Relaxed structures: NbMoSe4

One point defect at a time was put into NbMoSe4: Se vacancy (site 1 of 4); Se vacancy (site 3 of 4); H interstitial. The perfect cell has 36 atoms. Its lattice was held, and the atoms relaxed.

A neutral Se vacancy (site 1 of 4) in NbMoSe4 (P-3m1), 36-atom cell, relaxed in PBE+D3(BJ) (VASP):
{"group": "P31m", "cell": {"a": 5.801, "c": 25.277}, "sites": [["Mo", "1a", 0, 0, 0.1245], ["Mo", "2b", "1/3", "2/3", 0.1248], ["Mo", "3c", 0, 0.3333, 0.8754], ["Nb", "1a", 0, 0, 0.6256], ["Nb", "2b", "1/3", "2/3", 0.6257], ["Nb", "3c", 0, 0.3593, 0.3729], ["Se", "1a", 0, 0, 0.3159], ["Se", "1a", 0, 0, 0.8101], ["Se", "1a", 0, 0, 0.9406], ["Se", "2b", "1/3", "2/3", 0.3038], ["Se", "2b", "1/3", "2/3", 0.4429], ["Se", "2b", "1/3", "2/3", 0.8101], ["Se", "2b", "1/3", "2/3", 0.9406], ["Se", "3c", 0, 0.3324, 0.1899], ["Se", "3c", 0, 0.3331, 0.5579], ["Se", "3c", 0, 0.3333, 0.6932], ["Se", "3c", 0, 0.3337, 0.0593]]}

A neutral Se vacancy (site 3 of 4) in NbMoSe4 (P-3m1), 36-atom cell, relaxed in PBE+D3(BJ) (VASP):
{"group": "P31m", "cell": {"a": 5.801, "c": 25.277}, "sites": [["Mo", "1a", 0, 0, 0.124], ["Mo", "2b", "1/3", "2/3", 0.1242], ["Mo", "3c", 0, 0.3333, 0.8751], ["Nb", "1a", 0, 0, 0.6263], ["Nb", "2b", "1/3", "2/3", 0.6261], ["Nb", "3c", 0, 0.3597, 0.3765], ["Se", "1a", 0, 0, 0.4329], ["Se", "1a", 0, 0, 0.8098], ["Se", "1a", 0, 0, 0.9403], ["Se", "2b", "1/3", "2/3", 0.3062], ["Se", "2b", "1/3", "2/3", 0.4456], ["Se", "2b", "1/3", "2/3", 0.8098], ["Se", "2b", "1/3", "2/3", 0.9403], ["Se", "3c", 0, 0.3328, 0.1895], ["Se", "3c", 0, 0.333, 0.5584], ["Se", "3c", 0, 0.3335, 0.6936], ["Se", "3c", 0, 0.3336, 0.0588]]}

A neutral H interstitial in NbMoSe4 (P-3m1), 36-atom cell, relaxed in PBE+D3(BJ) (VASP) (doubtful: the cell's symmetry or starting geometry may have kept it from a lower structure):
{"group": "P31m", "cell": {"a": 5.801, "c": 25.277}, "sites": [["H", "1a", 0, 0, 0.8733], ["Mo", "3c", 0, 0.3334, 0.1244], ["Mo", "3c", 0, 0.6678, 0.8742], ["Nb", "3c", 0, 0.3335, 0.6269], ["Nb", "3c", 0, 0.6668, 0.3747], ["Se", "3c", 0, 0.3334, 0.4424], ["Se", "3c", 0, 0.3334, 0.3071], ["Se", "3c", 0, 0.3393, 0.9405], ["Se", "3c", 0, 0.3398, 0.8071], ["Se", "3c", 0, 0.6667, 0.5595], ["Se", "3c", 0, 0.6667, 0.19], ["Se", "3c", 0, 0.6668, 0.6947], ["Se", "3c", 0, 0.6668, 0.0592]]}
